Sn2Ge3S2Se3 (Cm)

The starting structure is that of GeSe (Fm-3m), with 2/5 of the Ge replaced by Sn and 2/5 of the Se replaced by S in one ordered arrangement.

How was it computed?
We optimised the atoms and lattice with plane-wave PBEsol in GPAW, keeping the symmetry. We then ran PBEsol+SOC (VASP) on the result. For comparison we relaxed it with the machine-learned potential MACE-MPA-0.

Computing times, on virtual CPUs of a shared Intel Xeon server
Method | k-points | One run
PBEsol (GPAW) | 7×7×2 | 3.9 min on 2 CPUs
PBEsol+SOC (VASP) | 7×7×2 | not given
TM (VASP) | 7×7×2 | not given
HSE06 (VASP) | 4×4×1 | not given
MACE-MPA-0 | n/a | under 1 s on 1 CPU
One run is the wall time to compute the 10-atom cell from scratch, at fixed geometry with those k-points, plus any analysis of its bands, orbitals and charges, which differs between methods. Semilocal runs correct the energies, forces and stresses of HSE06 (VASP) for a coarse k-mesh, and a single run's time leaves them out.

The formation energy's elemental references include the S8 molecule.

Where are the atoms?
The crystal is monoclinic, Cm (No. 8), with a = 6.982 Å, b = 3.962 Å, c = 16.404 Å, β = 97.8°. Its sites are S 2a (0.277, 0, 0.8812), 2a (0.487, 0, 0.5068); Ge 2a (0.617, 0, 0.7917), 2a (0.225, 0, 0.5966), 2a (0.824, 0, 0.4187); Se 2a (0.888, 0, 0.6941), 2a (0.096, 0, 0.3210), 2a (0.684, 0, 0.0963); Sn 2a (0.997, 0, 0.9845), 2a (0.406, 0, 0.2091). Ge has 3 S at 2.50 to 2.95 and 3 Se at 2.64 to 3.02 Å.

What does the calculation predict?
Property | Method and value
Band gap (eV) | PBEsol+SOC gives 0.03
Formation energy (eV/atom) | PBEsol gives −0.330, MACE-MPA-0 gives −0.287
Volume per atom (Å³) | PBEsol gives 22.48, MACE-MPA-0 gives 24.30
Bulk modulus (GPa) | MACE-MPA-0 gives 33

What is known of its stability?
At 0 K, MACE-MPA-0 finds no imaginary vibration in a supercell of 40 atoms.